Relaxed structures: Ga2AlNP2

In Ga2AlNP2, every P atom was replaced by As or Sb. Each began in the structure of Ga2AlNP2, and the atoms and the lattice relaxed within its symmetry.

Ga2AlNP2 (P3m1), relaxed in r2SCAN (VASP):
{"group": "P3m1", "cell": {"a": 3.643, "c": 17.953}, "sites": [["Al", "1b", "1/3", "2/3", 0.0104], ["Al", "1c", "2/3", "1/3", 0.5065], ["Ga", "1b", "1/3", "2/3", 0.3257], ["Ga", "1b", "1/3", "2/3", 0.6891], ["Ga", "1c", "2/3", "1/3", 0.1452], ["Ga", "1c", "2/3", "1/3", 0.8283], ["N", "1b", "1/3", "2/3", 0.1153], ["N", "1b", "1/3", "2/3", 0.7981], ["P", "1b", "1/3", "2/3", 0.4562], ["P", "1c", "2/3", "1/3", 0.2764], ["P", "1c", "2/3", "1/3", 0.6377], ["P", "1c", "2/3", "1/3", 0.9591]]}

Ga2AlNP2 (P3m1), relaxed in PBEsol (VASP):
{"group": "P3m1", "cell": {"a": 3.633, "c": 17.969}, "sites": [["Al", "1b", "1/3", "2/3", 0.0108], ["Al", "1c", "2/3", "1/3", 0.5069], ["Ga", "1b", "1/3", "2/3", 0.3254], ["Ga", "1b", "1/3", "2/3", 0.6899], ["Ga", "1c", "2/3", "1/3", 0.1447], ["Ga", "1c", "2/3", "1/3", 0.8281], ["N", "1b", "1/3", "2/3", 0.1159], ["N", "1b", "1/3", "2/3", 0.7984], ["P", "1b", "1/3", "2/3", 0.4555], ["P", "1c", "2/3", "1/3", 0.2759], ["P", "1c", "2/3", "1/3", 0.6379], ["P", "1c", "2/3", "1/3", 0.9586]]}

Ga2AlNP2 (P3m1), relaxed in BEEF-vdW (VASP):
{"group": "P3m1", "cell": {"a": 3.689, "c": 18.157}, "sites": [["Al", "1b", "1/3", "2/3", 0.0101], ["Al", "1c", "2/3", "1/3", 0.5063], ["Ga", "1b", "1/3", "2/3", 0.3262], ["Ga", "1b", "1/3", "2/3", 0.6885], ["Ga", "1c", "2/3", "1/3", 0.1455], ["Ga", "1c", "2/3", "1/3", 0.8287], ["N", "1b", "1/3", "2/3", 0.1148], ["N", "1b", "1/3", "2/3", 0.7975], ["P", "1b", "1/3", "2/3", 0.457], ["P", "1c", "2/3", "1/3", 0.277], ["P", "1c", "2/3", "1/3", 0.6367], ["P", "1c", "2/3", "1/3", 0.9597]]}

Ga2AlNAs2 (P3m1), unstable to distortion according to a learned potential, relaxed in r2SCAN (VASP):
{"group": "P3m1", "cell": {"a": 3.752, "c": 18.488}, "sites": [["Al", "1b", "1/3", "2/3", 0.0121], ["Al", "1c", "2/3", "1/3", 0.5077], ["As", "1b", "1/3", "2/3", 0.4559], ["As", "1c", "2/3", "1/3", 0.2733], ["As", "1c", "2/3", "1/3", 0.6396], ["As", "1c", "2/3", "1/3", 0.9592], ["Ga", "1b", "1/3", "2/3", 0.3243], ["Ga", "1b", "1/3", "2/3", 0.6943], ["Ga", "1c", "2/3", "1/3", 0.1406], ["Ga", "1c", "2/3", "1/3", 0.8278], ["N", "1b", "1/3", "2/3", 0.1136], ["N", "1b", "1/3", "2/3", 0.7995]]}

Ga2AlNAs2 (P3m1), unstable to distortion according to a learned potential, relaxed in PBEsol (VASP):
{"group": "P3m1", "cell": {"a": 3.742, "c": 18.531}, "sites": [["Al", "1b", "1/3", "2/3", 0.0128], ["Al", "1c", "2/3", "1/3", 0.5082], ["As", "1b", "1/3", "2/3", 0.4553], ["As", "1c", "2/3", "1/3", 0.2728], ["As", "1c", "2/3", "1/3", 0.64], ["As", "1c", "2/3", "1/3", 0.9585], ["Ga", "1b", "1/3", "2/3", 0.3243], ["Ga", "1b", "1/3", "2/3", 0.6951], ["Ga", "1c", "2/3", "1/3", 0.14], ["Ga", "1c", "2/3", "1/3", 0.8269], ["N", "1b", "1/3", "2/3", 0.1144], ["N", "1b", "1/3", "2/3", 0.7998]]}

Ga2AlNAs2 (P3m1), unstable to distortion according to a learned potential, relaxed in BEEF-vdW (VASP):
{"group": "P3m1", "cell": {"a": 3.817, "c": 18.799}, "sites": [["Al", "1b", "1/3", "2/3", 0.0122], ["Al", "1c", "2/3", "1/3", 0.5076], ["As", "1b", "1/3", "2/3", 0.4567], ["As", "1c", "2/3", "1/3", 0.2737], ["As", "1c", "2/3", "1/3", 0.6391], ["As", "1c", "2/3", "1/3", 0.9599], ["Ga", "1b", "1/3", "2/3", 0.3247], ["Ga", "1b", "1/3", "2/3", 0.6941], ["Ga", "1c", "2/3", "1/3", 0.1404], ["Ga", "1c", "2/3", "1/3", 0.8279], ["N", "1b", "1/3", "2/3", 0.1128], ["N", "1b", "1/3", "2/3", 0.7989]]}

Ga2AlNSb2 (P3m1), unstable to distortion according to a learned potential, relaxed in r2SCAN (VASP):
{"group": "P3m1", "cell": {"a": 3.992, "c": 19.896}, "sites": [["Al", "1b", "1/3", "2/3", 0.0191], ["Al", "1c", "2/3", "1/3", 0.5109], ["Ga", "1b", "1/3", "2/3", 0.3223], ["Ga", "1b", "1/3", "2/3", 0.7036], ["Ga", "1c", "2/3", "1/3", 0.1328], ["Ga", "1c", "2/3", "1/3", 0.8236], ["N", "1b", "1/3", "2/3", 0.1122], ["N", "1b", "1/3", "2/3", 0.8004], ["Sb", "1b", "1/3", "2/3", 0.4541], ["Sb", "1c", "2/3", "1/3", 0.2677], ["Sb", "1c", "2/3", "1/3", 0.6437], ["Sb", "1c", "2/3", "1/3", 0.9575]]}

Ga2AlNSb2 (P3m1), unstable to distortion according to a learned potential, relaxed in PBEsol (VASP):
{"group": "P3m1", "cell": {"a": 3.956, "c": 19.989}, "sites": [["Al", "1b", "1/3", "2/3", 0.02], ["Al", "1c", "2/3", "1/3", 0.5118], ["Ga", "1b", "1/3", "2/3", 0.3228], ["Ga", "1b", "1/3", "2/3", 0.7051], ["Ga", "1c", "2/3", "1/3", 0.1317], ["Ga", "1c", "2/3", "1/3", 0.8224], ["N", "1b", "1/3", "2/3", 0.113], ["N", "1b", "1/3", "2/3", 0.8009], ["Sb", "1b", "1/3", "2/3", 0.4535], ["Sb", "1c", "2/3", "1/3", 0.2665], ["Sb", "1c", "2/3", "1/3", 0.6439], ["Sb", "1c", "2/3", "1/3", 0.9563]]}

Ga2AlNSb2 (P3m1), unstable to distortion according to a learned potential, relaxed in BEEF-vdW (VASP):
{"group": "P3m1", "cell": {"a": 4.064, "c": 20.27}, "sites": [["Al", "1b", "1/3", "2/3", 0.0189], ["Al", "1c", "2/3", "1/3", 0.5108], ["Ga", "1b", "1/3", "2/3", 0.3233], ["Ga", "1b", "1/3", "2/3", 0.7035], ["Ga", "1c", "2/3", "1/3", 0.1324], ["Ga", "1c", "2/3", "1/3", 0.8235], ["N", "1b", "1/3", "2/3", 0.1112], ["N", "1b", "1/3", "2/3", 0.7995], ["Sb", "1b", "1/3", "2/3", 0.4555], ["Sb", "1c", "2/3", "1/3", 0.2683], ["Sb", "1c", "2/3", "1/3", 0.643], ["Sb", "1c", "2/3", "1/3", 0.9581]]}

Ga2AlNAs2 (P3m1), held on the lattice of Ga2AlNP2, relaxed in r2SCAN (VASP):
{"group": "P3m1", "cell": {"a": 3.643, "c": 17.955}, "sites": [["Al", "1b", "1/3", "2/3", 0.0125], ["Al", "1c", "2/3", "1/3", 0.5082], ["As", "1b", "1/3", "2/3", 0.4552], ["As", "1c", "2/3", "1/3", 0.2721], ["As", "1c", "2/3", "1/3", 0.6393], ["As", "1c", "2/3", "1/3", 0.9584], ["Ga", "1b", "1/3", "2/3", 0.3245], ["Ga", "1b", "1/3", "2/3", 0.6945], ["Ga", "1c", "2/3", "1/3", 0.1398], ["Ga", "1c", "2/3", "1/3", 0.827], ["N", "1b", "1/3", "2/3", 0.1154], ["N", "1b", "1/3", "2/3", 0.8011]]}

Ga2AlNAs2 (P3m1), held on the lattice of Ga2AlNP2, relaxed in PBEsol (VASP):
{"group": "P3m1", "cell": {"a": 3.634, "c": 17.96}, "sites": [["Al", "1b", "1/3", "2/3", 0.0131], ["Al", "1c", "2/3", "1/3", 0.5087], ["As", "1b", "1/3", "2/3", 0.4545], ["As", "1c", "2/3", "1/3", 0.2712], ["As", "1c", "2/3", "1/3", 0.6398], ["As", "1c", "2/3", "1/3", 0.9578], ["Ga", "1b", "1/3", "2/3", 0.3242], ["Ga", "1b", "1/3", "2/3", 0.6955], ["Ga", "1c", "2/3", "1/3", 0.1389], ["Ga", "1c", "2/3", "1/3", 0.8263], ["N", "1b", "1/3", "2/3", 0.1161], ["N", "1b", "1/3", "2/3", 0.8018]]}

Ga2AlNAs2 (P3m1), held on the lattice of Ga2AlNP2, relaxed in BEEF-vdW (VASP):
{"group": "P3m1", "cell": {"a": 3.689, "c": 18.152}, "sites": [["Al", "1b", "1/3", "2/3", 0.0126], ["Al", "1c", "2/3", "1/3", 0.5081], ["As", "1b", "1/3", "2/3", 0.4557], ["As", "1c", "2/3", "1/3", 0.2719], ["As", "1c", "2/3", "1/3", 0.639], ["As", "1c", "2/3", "1/3", 0.9589], ["Ga", "1b", "1/3", "2/3", 0.3246], ["Ga", "1b", "1/3", "2/3", 0.6947], ["Ga", "1c", "2/3", "1/3", 0.1392], ["Ga", "1c", "2/3", "1/3", 0.8271], ["N", "1b", "1/3", "2/3", 0.115], ["N", "1b", "1/3", "2/3", 0.8012]]}
